Monoclinic VCrB2 from first principles

This crystal was modelled from CrB (Cmcm) by making a 2 + 2 superlattice of Cr and V (001) planes, then rearranging the V and Cr atoms into a pattern of space group Cm.

Method
The geometry is from r2SCAN (VASP, 520 eV cutoff) under symmetry constraints. Values from PBEsol (VASP) and the machine-learned potential SevenNet-0 follow a separate relaxation.

Computing times, on virtual CPUs of a shared Intel Xeon server
Method | k-points | One run
r2SCAN (VASP) | 8×6×5 | not given
r2SCAN (GPAW) | 8×6×5 | 14 min on 8 CPUs
PBEsol (VASP) | 8×6×5 | not given
rSCAN (VASP) | 8×6×5 | not given
MN15-L (VASP) | 8×6×5 | not given
SevenNet-0 | n/a | under 1 s on 1 CPU
One run is the wall time to compute the 16-atom cell from scratch, at fixed geometry with those k-points, plus any analysis of its bands, orbitals and charges, which differs between methods.

The properties listed below are for a state with no moment on Cr. The density of states is a broadened average over interpolated bands, and can be 20% or more from the value at the Fermi level itself.

Structure
data_VCrB2
_symmetry_space_group_name_H-M 'Cm'
_symmetry_Int_Tables_number 8
_cell_length_a 5.945
_cell_length_b 11.713
_cell_length_c 4.219
_cell_angle_alpha 90
_cell_angle_beta 110.65
_cell_angle_gamma 90
loop_
_atom_site_label
_atom_site_fract_x
_atom_site_fract_y
_atom_site_fract_z
B1 0.2786 0 0.8765
B2 0.7831 0 0.8779
B3 0.2796 0.2505 0.8729
B4 0.3415 0.1259 0.1264
B5 0.3467 0.3738 0.134
V1 0.1361 0 0.301
V2 0.637 0 0.2981
Cr1 0.1353 0.2507 0.2938
V3 0.4875 0.1265 0.7036
Cr2 0.4896 0.3755 0.7136

Properties
Property | Method and value
Formation energy (eV/atom) | r2SCAN gives −0.649, PBEsol gives −0.740, SevenNet-0 gives −0.752
Volume per atom (Å³) | r2SCAN gives 8.59, PBEsol gives 8.49, SevenNet-0 gives 8.74
Bulk modulus (GPa) | SevenNet-0 gives 289
Density of states within 0.4 eV of E_F (states/eV per atom) | r2SCAN gives 0.51, PBEsol gives 0.55

It has no band gap in r2SCAN, and the states at the Fermi level are mainly Cr d and V d.

Stability
At 0 K, SevenNet-0 finds no imaginary vibration in a supercell of 32 atoms. In r2SCAN another ordering, of space group Pm, lies 5 meV/atom lower.